Tetragonal VCoGe from first principles

This crystal was derived from VCoGe (F-43m) by rearranging the V and Ge atoms into a pattern of space group P4/nmm.

PBEsol: plane-wave DFT (Quantum ESPRESSO), gave the structure
PET-OMat-S: machine-learned potential, relaxed for itself
r2SCAN: meta-GGA DFT (VASP), relaxed for itself
rMS-RPBEl: meta-GGA DFT (VASP), relaxed for itself

Computing times, on virtual CPUs of a shared AMD EPYC server
Method | k-points | One run
PBEsol (Quantum ESPRESSO) | 10×10×7 | 75 s on 4 CPUs
r2SCAN (VASP) | 10×10×7 | not given
rMS-RPBEl (VASP) | 10×10×7 | not given
HSE06 (VASP) | 5×5×4 | not given
RPA@r2SCAN (VASP) | n/a | not given
PET-OMat-S | n/a | under 1 s on 1 CPU
One run is the wall time to compute the 6-atom cell from scratch, at fixed geometry with those k-points, plus any analysis of its bands, orbitals and charges, which differs between methods. The RPA's time for a cell covers about twenty starts of its program, on the primitive cell and several k-meshes, which count as one run.

The properties listed below are for a state with no moment on Co. rMS-RPBEl is a regularised meta-GGA “made simple”, meant for molecules on metals. The density of states is a broadened average over interpolated bands, and can be 20% or more from the value at the Fermi level itself.

The crystal is tetragonal (P4/nmm). Its primitive cell in POSCAR format:
VCoGe
1.0
2.8216 0 2.8216
2.8216 0 -2.8216
0 5.3223 0
V Ge Co
2 2 2
Direct
0 0 0
0.5 0.5 0
0.5 0.5 0.5
0 0 0.5
0.5 0 0.7812
0 0.5 0.2188

Property | PBEsol | PET-OMat-S | r2SCAN | rMS-RPBEl
Formation energy (eV/atom) | −0.085 | −0.070 | −0.009 | −0.075
Volume per atom (Å³) | 14.12 | 14.69 | 14.32 | 14.39
Bulk modulus (GPa) | 169 | 135 | n/a | n/a
Density of states at E_F (states/eV per atom) | 0.41 | n/a | 0.28 | 0.30
Shear modulus (GPa) | 60 | 54 | n/a | n/a
Debye temperature from elasticity (K) | 399 | 380 | n/a | n/a
Highest phonon at Γ (cm⁻¹) | 359 | 326 | n/a | n/a

It has no band gap in PBEsol, and the states at the Fermi level are mainly V d and Co d.

At 0 K, PBEsol finds no imaginary vibration at the zone centre. In PBEsol another structure, of space group F-43m, lies 352 meV/atom lower. The RPA's numerical error is about 5 meV per atom in a crystal with a clear gap and 15 in one without, or at times three times that, so it doesn't resolve smaller differences. Its formation energies count from magnetic elements whose own energies can be 0.1 to 0.2 eV per atom off. In RPA@r2SCAN (VASP), at the PBEsol geometry and so with some strain energy, this crystal's formation energy from the elements is 0.034 eV/atom, and another structure, of space group F-43m, lies 384 meV/atom lower.